Relaxed structures: Al4CO4

The amount of S in Al4CO4 was varied, by putting it in place of one O atom (site 2 of 3) in cells of 72, 36 and 18 atoms. In each cell the atoms and the lattice relaxed.

S substituting for O (site 2 of 3) in Al4CO4 (Cmc21), 3.12% S, relaxed in HSE06 (our DFT code):
72
Lattice="5.7709 -8.5684 0.0518 -5.7709 -8.5684 0.0518 5.7709 0.0555 -9.115" pbc="T T T"
Al 8.656 -4.775 -9.07
Al 2.885 -4.71 -9.072
Al 5.785 -0.449 -9.06
Al 5.757 -9.017 -9.009
Al 2.885 -7.457 -8.537
Al 5.759 -3.379 -8.356
Al 5.783 -11.947 -8.304
Al 8.656 -7.659 -8.32
S 2.885 -9.578 -7.987
C 2.885 -5.858 -7.472
C 8.656 -5.906 -7.465
C 5.688 -1.656 -7.475
C 5.854 -10.225 -7.423
O 5.762 -13.297 -7.181
O 8.656 -8.982 -7.169
O 5.78 -4.729 -7.233
Al 4.453 -14.213 -6.366
Al 7.367 -9.918 -6.362
Al 1.31 -5.627 -6.427
Al 4.461 -5.627 -6.427
Al 7.089 -5.645 -6.418
Al 4.175 -1.35 -6.414
Al 1.482 -10.092 -6.349
Al 4.289 -10.092 -6.349
O 0.008 -6.839 -5.931
O 5.763 -6.839 -5.931
O 2.885 -2.538 -5.886
O 2.885 -11.171 -5.759
O -1.407 -9.076 -4.77
O 1.428 -9.093 -4.848
O 4.343 -9.093 -4.848
O 7.178 -9.076 -4.77
O 1.476 -4.788 -4.831
O 4.295 -4.788 -4.831
O 1.468 -13.397 -4.747
O 4.303 -13.397 -4.747
Al 0.016 -7.992 -4.529
Al 5.755 -7.992 -4.529
Al 2.885 -3.709 -4.507
Al 2.885 -12.341 -4.39
Al 2.885 -9.434 -3.788
Al 0.025 -5.114 -3.781
Al 5.746 -5.114 -3.781
Al 2.885 -0.839 -3.789
C 0.037 -6.859 -2.939
C 5.734 -6.859 -2.939
C 2.885 -2.577 -2.907
C 2.885 -11.145 -2.842
O 2.885 -8.076 -2.682
O -2.885 -8.027 -2.657
O 0.004 -3.742 -2.692
O -0.004 -12.31 -2.64
Al 1.536 -15.676 -1.855
Al -1.536 -7.108 -1.907
Al -1.329 -11.437 -1.795
Al 1.305 -11.411 -1.808
Al 4.466 -11.411 -1.808
Al 1.572 -7.181 -1.847
Al 4.199 -7.181 -1.847
Al 1.329 -2.869 -1.847
O -0.025 -10.24 -1.287
O -2.885 -5.959 -1.332
O 2.885 -5.99 -1.347
O 0.025 -1.672 -1.339
O -4.476 -7.829 -0.292
O -1.295 -7.829 -0.292
O 1.456 -3.771 -0.277
O -1.468 -3.728 -0.287
O -1.456 -12.339 -0.225
O 1.468 -12.296 -0.236
O 1.431 -8.038 -0.249
O 4.34 -8.038 -0.249

S substituting for O (site 2 of 3) in Al4CO4 (Cmc21), 3.12% S, relaxed in PBEsol (our DFT code):
72
Lattice="5.7968 -8.5574 0.0506 -5.7968 -8.5574 0.0506 5.7968 0.054 -9.1363" pbc="T T T"
Al 8.695 -4.763 -9.086
Al 2.898 -4.704 -9.088
Al 5.813 -0.439 -9.072
Al 5.781 -8.997 -9.022
Al 2.898 -7.462 -8.545
Al 5.784 -3.37 -8.377
Al 5.81 -11.927 -8.326
Al 8.695 -7.645 -8.34
S 2.898 -9.611 -8.054
C 2.898 -5.857 -7.486
C 8.695 -5.894 -7.483
C 5.716 -1.648 -7.494
C 5.878 -10.205 -7.443
O 5.805 -4.726 -7.252
O 5.788 -13.284 -7.201
O 8.695 -8.975 -7.186
Al 4.469 -14.2 -6.384
Al 1.493 -10.083 -6.379
Al 4.304 -10.083 -6.379
Al 7.397 -9.913 -6.378
Al 1.318 -5.63 -6.443
Al 4.479 -5.63 -6.443
Al 7.124 -5.643 -6.435
Al 4.197 -1.355 -6.428
O 0.004 -6.844 -5.953
O 5.793 -6.844 -5.953
O 2.898 -2.55 -5.906
O 2.898 -11.163 -5.779
O 1.44 -9.081 -4.871
O 4.357 -9.081 -4.871
O 1.475 -13.386 -4.755
O 4.322 -13.386 -4.755
O -1.411 -9.076 -4.774
O 7.208 -9.076 -4.774
O 1.483 -4.791 -4.838
O 4.314 -4.791 -4.838
Al 0.017 -7.99 -4.538
Al 5.78 -7.99 -4.538
Al 2.898 -3.713 -4.511
Al 2.898 -12.331 -4.395
Al 2.898 -9.425 -3.806
Al 0.025 -5.113 -3.79
Al 5.772 -5.113 -3.79
Al 2.898 -0.844 -3.794
C 2.898 -11.13 -2.85
C 0.037 -6.857 -2.946
C 5.76 -6.857 -2.946
C 2.898 -2.582 -2.912
O -0.001 -12.287 -2.653
O 2.898 -8.058 -2.698
O -2.898 -8.016 -2.656
O 0.001 -3.73 -2.704
Al 1.541 -15.647 -1.858
Al 1.577 -7.166 -1.853
Al 4.22 -7.166 -1.853
Al -1.541 -7.09 -1.909
Al 1.337 -2.859 -1.852
Al -1.337 -11.416 -1.801
Al 1.314 -11.386 -1.814
Al 4.483 -11.386 -1.814
O 2.898 -5.967 -1.358
O -0.028 -10.212 -1.294
O -2.898 -5.934 -1.349
O 0.028 -1.654 -1.344
O -4.5 -7.803 -0.279
O -1.297 -7.803 -0.279
O 1.46 -3.763 -0.276
O -1.477 -3.715 -0.285
O -1.46 -12.321 -0.225
O 1.477 -12.273 -0.234
O 1.438 -8.023 -0.247
O 4.359 -8.023 -0.247

S substituting for O (site 2 of 3) in Al4CO4 (Cmc21), 6.25% S, relaxed in HSE06 (our DFT code):
36
Lattice="5.8138 0 0 0 -8.591 0.1167 -2.9069 4.4195 -9.1963" pbc="T T T"
Al 0 -0.342 -9.09
Al 2.907 3.936 -9.105
Al 0 -3.092 -8.549
Al 2.907 0.939 -8.41
S 0 3.41 -8.041
C 0 -1.49 -7.477
C 2.907 2.635 -7.508
O 2.907 -0.415 -7.273
Al -1.59 -1.304 -6.438
Al 1.59 -1.304 -6.438
Al -1.378 2.81 -6.434
Al 1.378 2.81 -6.434
O 2.907 -2.505 -5.921
O 0 1.717 -5.869
O -1.473 -4.766 -4.823
O 1.473 -4.766 -4.823
O -1.429 -0.504 -4.815
O 1.429 -0.504 -4.815
Al 2.907 -3.679 -4.529
Al 0 0.558 -4.498
Al 0 -5.085 -3.774
Al 2.907 -0.827 -3.779
C 0 -6.808 -2.871
C 2.907 -2.571 -2.894
O 0 -3.708 -2.69
O 2.907 0.572 -2.717
Al 1.554 -7.111 -1.819
Al 4.26 -7.111 -1.819
Al 1.325 -2.843 -1.834
Al 4.489 -2.843 -1.834
O 0 -1.66 -1.304
O 2.907 -5.985 -1.237
O 1.461 -3.769 -0.27
O 4.352 -3.769 -0.27
O 1.328 -7.874 -0.221
O 4.486 -7.874 -0.221

S substituting for O (site 2 of 3) in Al4CO4 (Cmc21), 6.25% S, relaxed in PBEsol (our DFT code):
36
Lattice="5.84 0 0 0 -8.5808 0.1153 -2.92 4.4126 -9.2072" pbc="T T T"
Al 0 -0.34 -9.093
Al 2.92 3.939 -9.104
Al 0 -3.106 -8.546
Al 2.92 0.945 -8.421
S 0 3.354 -8.103
C 0 -1.494 -7.482
C 2.92 2.644 -7.518
O 2.92 -0.414 -7.281
Al -1.38 2.8 -6.454
Al 1.38 2.8 -6.454
Al -1.595 -1.308 -6.446
Al 1.595 -1.308 -6.446
O 2.92 -2.513 -5.936
O 0 1.702 -5.882
O -1.475 -4.761 -4.838
O 1.475 -4.761 -4.838
O -1.435 -0.51 -4.814
O 1.435 -0.51 -4.814
Al 2.92 -3.683 -4.534
Al 0 0.549 -4.494
Al 0 -5.082 -3.783
Al 2.92 -0.833 -3.781
C 0 -6.801 -2.872
C 2.92 -2.575 -2.898
O 0 -3.696 -2.698
O 2.92 0.57 -2.714
Al 1.559 -7.094 -1.819
Al 4.281 -7.094 -1.819
Al 1.334 -2.833 -1.836
Al 4.506 -2.833 -1.836
O 2.92 -5.96 -1.25
O 0 -1.643 -1.308
O 1.468 -3.758 -0.266
O 4.372 -3.758 -0.266
O 1.33 -7.849 -0.208
O 4.51 -7.849 -0.208

S substituting for O (site 2 of 3) in Al4CO4 (Cmc21), 6.25% S, relaxed in r2SCAN (our DFT code):
36
Lattice="5.8212 0 0 0 -8.5729 0.1162 -2.9106 4.4098 -9.1905" pbc="T T T"
Al 0 -0.338 -9.085
Al 2.911 3.939 -9.097
Al 0 -3.094 -8.532
Al 2.911 0.936 -8.402
S 0 3.384 -8.049
C 0 -1.488 -7.471
C 2.911 2.631 -7.502
O 2.911 -0.421 -7.27
Al -1.591 -1.31 -6.435
Al 1.591 -1.31 -6.435
Al -1.38 2.793 -6.433
Al 1.38 2.793 -6.433
O 2.911 -2.515 -5.925
O 0 1.699 -5.869
O -1.472 -4.76 -4.822
O 1.472 -4.76 -4.822
O -1.432 -0.509 -4.809
O 1.432 -0.509 -4.809
Al 2.911 -3.68 -4.526
Al 0 0.549 -4.49
Al 0 -5.074 -3.769
Al 2.911 -0.827 -3.771
C 0 -6.794 -2.868
C 2.911 -2.569 -2.892
O 0 -3.693 -2.691
O 2.911 0.573 -2.712
Al 1.556 -7.084 -1.818
Al 4.265 -7.084 -1.818
Al 1.328 -2.83 -1.834
Al 4.494 -2.83 -1.834
O 2.911 -5.951 -1.253
O 0 -1.641 -1.307
O 1.462 -3.755 -0.268
O 4.36 -3.755 -0.268
O 1.33 -7.843 -0.216
O 4.491 -7.843 -0.216

S substituting for O (site 2 of 3) in Al4CO4 (Cmc21), 12.5% S, relaxed in HSE06 (our DFT code):
18
Lattice="2.9418 -4.3227 0.1183 2.9418 4.3227 -0.1183 0 -0.2515 9.244" pbc="T T T"
Al 2.942 3.899 0.01
Al 2.942 1.091 0.475
S 2.942 -0.943 1.3
C 2.942 2.609 1.642
Al 1.548 -1.635 2.841
Al 4.335 -1.635 2.841
O 2.942 -2.736 3.422
O 1.442 -0.686 4.385
O 4.442 -0.686 4.385
Al 2.942 -3.926 4.782
Al 2.942 -1.012 5.411
C 2.942 -2.735 6.346
O 2.942 0.411 6.452
Al 1.572 1.262 7.283
Al 4.312 1.262 7.283
O 2.942 2.345 7.956
O 1.371 0.408 8.844
O 4.513 0.408 8.844

S substituting for O (site 2 of 3) in Al4CO4 (Cmc21), 12.5% S, relaxed in PBEsol (our DFT code):
18
Lattice="2.9543 -4.3156 0.1178 2.9543 4.3156 -0.1178 0 -0.2499 9.2563" pbc="T T T"
Al 2.954 3.898 0.025
Al 2.954 1.081 0.487
S 2.954 -0.984 1.258
C 2.954 2.608 1.65
Al 1.559 -1.635 2.837
Al 4.35 -1.635 2.837
O 2.954 -2.739 3.423
O 1.452 -0.683 4.388
O 4.457 -0.683 4.388
Al 2.954 -3.925 4.795
Al 2.954 -1.011 5.417
C 2.954 -2.731 6.356
O 2.954 0.418 6.462
Al 1.576 1.27 7.297
Al 4.332 1.27 7.297
O 2.954 2.358 7.966
O 1.374 0.419 8.868
O 4.535 0.419 8.868

S substituting for O (site 2 of 3) in Al4CO4 (Cmc21), 12.5% S, relaxed in r2SCAN (our DFT code):
18
Lattice="2.946 -4.3139 0.1185 2.946 4.3139 -0.1185 0 -0.2516 9.2413" pbc="T T T"
Al 2.946 3.899 0.008
Al 2.946 1.081 0.485
S 2.946 -0.956 1.294
C 2.946 2.602 1.643
Al 1.55 -1.642 2.84
Al 4.342 -1.642 2.84
O 2.946 -2.745 3.418
O 1.446 -0.69 4.384
O 4.446 -0.69 4.384
Al 2.946 -3.926 4.786
Al 2.946 -1.009 5.413
C 2.946 -2.731 6.346
O 2.946 0.416 6.449
Al 1.574 1.27 7.28
Al 4.318 1.27 7.28
O 2.946 2.36 7.943
O 1.374 0.417 8.845
O 4.518 0.417 8.845

S substituting for O (site 2 of 3) in Al4CO4 (Cmc21), 12.5% S, relaxed in LDA (GPAW):
18
Lattice="2.9411 -4.2759 0.1163 2.9411 4.2759 -0.1163 0 -0.2458 9.2002" pbc="T T T"
Al 2.941 3.866 0.034
Al 2.941 1.068 0.485
S 2.941 -0.993 1.235
C 2.941 2.584 1.642
Al 1.553 -1.624 2.816
Al 4.33 -1.624 2.816
O 2.941 -2.717 3.403
O 1.448 -0.677 4.36
O 4.435 -0.677 4.36
Al 2.941 -3.892 4.771
Al 2.941 -1.001 5.382
C 2.941 -2.705 6.319
O 2.941 0.422 6.422
Al 1.568 1.27 7.253
Al 4.315 1.27 7.253
O 2.941 2.344 7.922
O 1.368 0.42 8.817
O 4.515 0.42 8.817

S substituting for O (site 2 of 3) in Al4CO4 (Cmc21), 12.5% S, relaxed in SCAN (VASP):
18
Lattice="2.941 -4.3005 0.1181 2.941 4.3005 -0.1181 0 -0.2505 9.2246" pbc="T T T"
Al 2.941 3.888 0.01
Al 2.941 1.079 0.481
S 2.941 -0.951 1.292
C 2.941 2.595 1.64
Al 1.549 -1.638 2.833
Al 4.334 -1.638 2.833
O 2.941 -2.735 3.413
O 1.444 -0.688 4.376
O 4.438 -0.688 4.376
Al 2.941 -3.915 4.777
Al 2.941 -1.005 5.401
C 2.941 -2.722 6.334
O 2.941 0.416 6.438
Al 1.572 1.267 7.267
Al 4.311 1.267 7.267
O 2.941 2.351 7.932
O 1.372 0.414 8.829
O 4.51 0.414 8.829
